Relaxed structures: CoAg3

In CoAg3, every Co atom was replaced by Mn, Fe, Ni or Ir. Each began in the structure of CoAg3, and the atoms and the lattice relaxed within its symmetry.

IrAg3 (Pmm2), spin-polarized, relaxed in PBEsol (GPAW):
{"group": "Pmm2", "cell": {"a": 2.727, "b": 4.715, "c": 4.935}, "sites": [["Ag", "1b", 0, 0.5, 0.5057], ["Ag", "1c", 0.5, 0, 0.331], ["Ag", "1d", 0.5, 0.5, 0.9966], ["Ir", "1a", 0, 0, 0.8334]]}

IrAg3 (Pmm2), held on the lattice of CoAg3, relaxed in PBEsol (GPAW):
{"group": "Pmm2", "cell": {"a": 2.73, "b": 4.586, "c": 4.874}, "sites": [["Ag", "1b", 0, 0.5, 0.5033], ["Ag", "1c", 0.5, 0, 0.3326], ["Ag", "1d", 0.5, 0.5, 0.9953], ["Ir", "1a", 0, 0, 0.8354]]}
